Relaxed structures: Pd3AgSe6

In Pd3AgSe6, one Se atom in 24 (site 1 of 2) was replaced by Br or Te. All runs used one cell of 40 atoms, in which the atoms and the lattice relaxed.

Pd3AgSe6 (R3), relaxed in r2SCAN:
{"group": "R3", "cell": {"a": 6.555, "c": 16.942}, "sites": [["Ag", "3a", 0, 0, 0.0036], ["Pd", "3a", 0, 0, 0.203], ["Pd", "3a", 0, 0, 0.5137], ["Pd", "3a", 0, 0, 0.7091], ["Se", "9b", 0.0024, 0.6889, 0.1104], ["Se", "9b", 0.0464, 0.3604, 0.2741]]}

Pd3AgSe6 (R3), relaxed in PBEsol:
{"group": "R3", "cell": {"a": 6.543, "c": 16.432}, "sites": [["Ag", "3a", 0, 0, 0.0017], ["Pd", "3a", 0, 0, 0.2042], ["Pd", "3a", 0, 0, 0.5123], ["Pd", "3a", 0, 0, 0.7108], ["Se", "9b", 0.0033, 0.6908, 0.1098], ["Se", "9b", 0.046, 0.3605, 0.2748]]}

Pd3AgSe6 (R3), relaxed in r2SCAN+D3(BJ)-ATM:
{"group": "R3", "cell": {"a": 6.54, "c": 16.802}, "sites": [["Ag", "3a", 0, 0, 0.0032], ["Pd", "3a", 0, 0, 0.2031], ["Pd", "3a", 0, 0, 0.5136], ["Pd", "3a", 0, 0, 0.7095], ["Se", "9b", 0.0027, 0.6889, 0.1102], ["Se", "9b", 0.0456, 0.3598, 0.2743]]}

Pd3AgSe6 (R3), relaxed in HSE06:
{"group": "R3", "cell": {"a": 6.562, "c": 16.677}, "sites": [["Ag", "3a", 0, 0, 0.999], ["Pd", "3a", 0, 0, 0.2032], ["Pd", "3a", 0, 0, 0.514], ["Pd", "3a", 0, 0, 0.7105], ["Se", "9b", 0.0041, 0.6914, 0.1109], ["Se", "9b", 0.0532, 0.3627, 0.2745]]}

Pd3AgSe6 (R3), relaxed in HSE12:
{"group": "R3", "cell": {"a": 6.556, "c": 16.636}, "sites": [["Ag", "3a", 0, 0, 0.9964], ["Pd", "3a", 0, 0, 0.203], ["Pd", "3a", 0, 0, 0.5145], ["Pd", "3a", 0, 0, 0.711], ["Se", "9b", 0.0051, 0.6921, 0.1111], ["Se", "9b", 0.0553, 0.3628, 0.2749]]}

Br substituting for Se (site 1 of 2) in Pd3AgSe6 (R3), 1 in 24, relaxed in r2SCAN:
40
Lattice="-6.5578 3.801 -5.6962 0.0062 7.5139 5.6263 6.5912 3.8273 -5.7185" pbc="T T T"
Se 1.084 5.589 -7.611
Se -2.258 7.731 -7.622
Se 1.284 9.509 -7.637
Pd 0.036 7.614 -6.51
Ag -3.253 9.427 -5.695
Se -1.096 5.989 -4.793
Se 1.98 7.477 -4.767
Se -0.8 9.343 -4.785
Se 2.257 11.641 -4.783
Se -1.303 13.137 -4.754
Se -4.145 3.635 -4.686
Se 2.431 3.662 -4.717
Se 5.516 5.953 -4.686
Se -4.637 7.453 -4.672
Pd 0.051 11.368 -3.556
Pd -3.265 5.681 -3.498
Pd 3.346 5.705 -3.519
Pd -0.007 7.635 -3.219
Br 1.123 5.671 -1.962
Se 1.053 9.589 -1.977
Se -2.018 11.354 -1.985
Se 4.552 11.367 -1.963
Se 1.06 1.758 -1.866
Se -2.252 3.89 -1.909
Se 4.359 7.406 -1.873
Se -2.211 7.452 -1.95
Se -5.526 9.562 -1.936
Pd -3.248 9.449 -0.79
Pd 3.324 9.449 -0.798
Pd -0.029 3.714 -0.651
Ag 0.018 11.33 -0.161
Ag -3.266 5.656 -0.108
Se 2.208 7.817 0.941
Se -0.911 5.482 1.041
Se -1.31 9.325 0.961
Pd 0.011 7.534 2.189
Pd -3.268 9.416 2.541
Pd 3.303 9.437 2.522
Pd -0.01 3.746 2.629
Ag 0.008 7.5 5.577

Br substituting for Se (site 1 of 2) in Pd3AgSe6 (R3), 1 in 24, relaxed in PBEsol:
40
Lattice="-6.543 3.7892 -5.5268 0.0052 7.4922 5.4612 6.5812 3.8171 -5.5531" pbc="T T T"
Se 1.089 5.557 -7.372
Se -2.265 7.714 -7.377
Se 1.298 9.486 -7.405
Pd 0.039 7.591 -6.353
Ag -3.247 9.404 -5.48
Se -1.098 5.965 -4.68
Se -0.799 9.32 -4.668
Se 2.256 11.609 -4.661
Se -4.14 3.622 -4.559
Se 2.426 3.653 -4.592
Se 5.508 5.937 -4.557
Se 1.981 7.456 -4.642
Se -1.297 13.104 -4.622
Se -4.625 7.44 -4.54
Pd 0.056 11.335 -3.473
Pd -3.257 5.665 -3.416
Pd 3.333 5.692 -3.427
Pd -0.007 7.603 -3.114
Br 1.139 5.654 -1.907
Se -2.201 7.412 -1.879
Se -5.52 9.543 -1.866
Se 1.046 9.56 -1.916
Se -2 11.324 -1.92
Se 4.557 11.337 -1.898
Se 1.059 1.743 -1.795
Se -2.253 3.889 -1.848
Se 4.355 7.37 -1.799
Pd -3.239 9.422 -0.798
Pd 3.319 9.421 -0.802
Pd -0.027 3.716 -0.661
Ag -3.261 5.638 -0.072
Ag 0.023 11.292 -0.127
Se 2.204 7.797 0.9
Se -1.307 9.302 0.92
Se -0.914 5.467 1.005
Pd 0.012 7.516 2.105
Pd -3.261 9.386 2.489
Pd 3.295 9.41 2.47
Pd -0.011 3.736 2.579
Ag 0.004 7.48 5.448

Te substituting for Se (site 1 of 2) in Pd3AgSe6 (R3), 1 in 24, relaxed in r2SCAN:
40
Lattice="-6.5681 3.811 -5.6652 0.0046 7.5777 5.6282 6.5864 3.8268 -5.6763" pbc="T T T"
Se 1.261 9.535 -7.571
Se 1.063 5.599 -7.542
Se -2.261 7.741 -7.547
Pd 0.028 7.628 -6.418
Ag -3.239 9.509 -5.659
Se -4.155 3.646 -4.654
Se 2.409 3.655 -4.663
Se 5.548 5.927 -4.654
Se -1.071 6.004 -4.686
Se -4.609 7.465 -4.662
Se 1.968 7.514 -4.687
Se -0.83 9.424 -4.742
Se 2.234 11.702 -4.714
Se -1.33 13.209 -4.695
Pd -3.272 5.698 -3.458
Pd 3.321 5.705 -3.493
Pd 0.023 11.446 -3.494
Pd -0.023 7.688 -3.13
Se 1.047 1.741 -1.881
Se -2.284 3.901 -1.873
Se -2.243 7.499 -1.916
Se 4.348 7.474 -1.909
Se -5.539 9.606 -1.924
Se 1.03 9.661 -1.928
Se -2.037 11.428 -1.922
Se 4.535 11.412 -1.93
Te 1.21 5.735 -1.847
Pd -3.27 9.509 -0.758
Pd 3.302 9.504 -0.768
Pd -0.039 3.714 -0.696
Ag -3.287 5.708 -0.085
Ag 0 11.404 -0.098
Se -0.896 5.514 1.003
Se 2.216 7.878 0.964
Se -1.329 9.378 0.976
Pd 0.001 7.574 2.177
Pd 0.007 3.774 2.583
Pd -3.279 9.479 2.563
Pd 3.291 9.497 2.56
Ag 0.015 7.536 5.549

Te substituting for Se (site 1 of 2) in Pd3AgSe6 (R3), 1 in 24, relaxed in PBEsol:
40
Lattice="-6.5613 3.8064 -5.4883 0.0044 7.5682 5.4523 6.5747 3.8193 -5.4954" pbc="T T T"
Se 1.06 5.575 -7.288
Se -2.274 7.733 -7.292
Se 1.264 9.527 -7.321
Pd 0.024 7.613 -6.246
Ag -3.242 9.492 -5.437
Se -1.07 5.991 -4.552
Se 1.97 7.502 -4.554
Se -0.83 9.417 -4.619
Se 2.228 11.685 -4.581
Se -1.334 13.193 -4.56
Se -4.152 3.64 -4.52
Se 2.402 3.65 -4.523
Se 5.54 5.909 -4.507
Se -4.602 7.455 -4.53
Pd -3.267 5.69 -3.366
Pd 3.316 5.698 -3.396
Pd 0.019 11.432 -3.404
Pd -0.027 7.686 -3.019
Se -5.541 9.602 -1.859
Se 1.017 9.656 -1.859
Se 4.536 11.401 -1.855
Se 1.044 1.725 -1.81
Se -2.294 3.899 -1.803
Te 1.205 5.736 -1.775
Se -2.24 7.478 -1.846
Se 4.34 7.451 -1.831
Se -2.025 11.419 -1.85
Pd -3.267 9.499 -0.767
Pd 3.293 9.491 -0.773
Pd -0.044 3.703 -0.697
Ag -6.544 11.331 -0.077
Ag -0.001 11.386 -0.054
Ag -3.283 5.703 -0.048
Se 2.211 7.864 0.917
Se -1.329 9.368 0.931
Se -0.899 5.51 0.959
Pd -0.001 7.565 2.087
Pd 0.008 3.772 2.524
Pd -3.276 9.465 2.506
Pd 3.284 9.483 2.505

Te substituting for Se (site 1 of 2) in Pd3AgSe6 (R3), 1 in 24, relaxed in r2SCAN+D3(BJ)-ATM:
40
Lattice="-6.557 3.8041 -5.6152 0.0048 7.564 5.5782 6.5713 3.8179 -5.623" pbc="T T T"
Se 1.062 5.587 -7.469
Se -2.262 7.723 -7.471
Se 1.255 9.518 -7.497
Pd 0.025 7.611 -6.367
Ag -3.237 9.488 -5.592
Se -0.83 9.411 -4.707
Se 2.224 11.677 -4.677
Se -1.326 13.185 -4.657
Se -4.149 3.644 -4.619
Se 2.401 3.653 -4.623
Se 5.533 5.908 -4.611
Se -1.071 5.987 -4.647
Se -4.598 7.448 -4.629
Se 1.968 7.498 -4.646
Pd 3.312 5.694 -3.457
Pd 0.02 11.424 -3.463
Pd -3.267 5.688 -3.43
Pd -0.025 7.676 -3.101
Se 1.045 1.737 -1.862
Se -2.285 3.891 -1.852
Se -2.238 7.484 -1.894
Se 4.341 7.459 -1.883
Se -5.53 9.586 -1.906
Se 1.027 9.642 -1.907
Se -2.035 11.411 -1.899
Se 4.523 11.393 -1.906
Te 1.201 5.728 -1.821
Pd -3.265 9.493 -0.761
Pd 3.294 9.486 -0.767
Pd -0.043 3.704 -0.697
Ag -3.283 5.699 -0.071
Ag 0.001 11.381 -0.082
Se -0.899 5.507 0.989
Se 2.209 7.859 0.951
Se -1.322 9.36 0.96
Pd 0 7.559 2.154
Pd -3.274 9.462 2.539
Pd 3.283 9.479 2.54
Pd 0.009 3.766 2.561
Ag 0.017 7.522 5.51

Te substituting for Se (site 1 of 2) in Pd3AgSe6 (R3), 1 in 24, relaxed in HSE06:
40
Lattice="-6.5751 3.8138 -5.5687 0.0076 7.5902 5.5334 6.5978 3.8357 -5.5806" pbc="T T T"
Se 1.277 9.563 -7.452
Se 1.073 5.593 -7.421
Se -2.286 7.758 -7.417
Pd 0.029 7.638 -6.336
Ag 3.303 9.55 -5.565
Ag 0.041 15.194 -5.619
Ag -0.004 3.829 -5.532
Ag -3.243 9.516 -5.415
Se -0.787 9.428 -4.678
Se -4.121 3.639 -4.588
Se 2.453 3.654 -4.592
Se 5.55 5.976 -4.592
Se -1.073 6.053 -4.612
Se -4.641 7.436 -4.6
Se 1.943 7.493 -4.616
Se 2.233 11.764 -4.649
Se -1.355 13.204 -4.626
Pd -3.272 5.704 -3.403
Pd 3.332 5.714 -3.432
Pd 0.029 11.465 -3.439
Pd -0.016 7.698 -3.08
Se 1.051 1.732 -1.867
Se -2.235 7.494 -1.893
Se 4.366 7.466 -1.88
Se -5.557 9.623 -1.906
Se 1.021 9.683 -1.905
Se 4.553 11.44 -1.913
Se -2.022 11.46 -1.898
Se -2.302 3.912 -1.848
Te 1.243 5.771 -1.79
Pd -3.269 9.524 -0.777
Pd 3.312 9.519 -0.785
Pd -0.037 3.724 -0.723
Se 2.212 7.935 0.933
Se -1.359 9.365 0.946
Se -0.853 5.513 0.966
Pd 0.003 7.584 2.133
Pd 0.008 3.779 2.525
Pd -3.281 9.494 2.512
Pd 3.299 9.516 2.51

Te substituting for Se (site 1 of 2) in Pd3AgSe6 (R3), 1 in 24, relaxed in HSE12:
40
Lattice="-6.5601 3.8085 -5.5475 0.0084 7.5809 5.5123 6.598 3.84 -5.5706" pbc="T T T"
Se 1.088 5.588 -7.407
Se -2.286 7.755 -7.387
Se 1.288 9.56 -7.443
Pd 0.037 7.631 -6.331
Ag 0.056 15.183 -5.58
Ag 0.002 3.827 -5.474
Ag 3.303 9.545 -5.508
Ag -3.242 9.506 -5.279
Se -0.761 9.418 -4.679
Se 2.235 11.773 -4.655
Se -4.097 3.635 -4.583
Se 2.473 3.658 -4.59
Se 5.545 5.991 -4.599
Se -1.071 6.06 -4.608
Se -4.638 7.408 -4.594
Se 1.942 7.475 -4.612
Se -1.345 13.187 -4.62
Pd -3.26 5.695 -3.391
Pd 3.338 5.712 -3.42
Pd 0.042 11.454 -3.435
Pd -0.005 7.691 -3.084
Se 1.059 1.733 -1.873
Se -2.217 7.48 -1.895
Se 4.38 7.453 -1.876
Se -5.547 9.61 -1.909
Se 1.027 9.674 -1.912
Se 4.558 11.437 -1.928
Se -2.006 11.455 -1.905
Se -2.302 3.907 -1.846
Te 1.262 5.783 -1.772
Pd -3.254 9.513 -0.789
Pd 3.322 9.512 -0.801
Pd -0.032 3.726 -0.738
Se -0.837 5.507 0.949
Se 2.205 7.954 0.916
Se -1.359 9.346 0.932
Pd 0.006 7.576 2.122
Pd 0.007 3.774 2.502
Pd -3.273 9.484 2.489
Pd 3.302 9.515 2.485
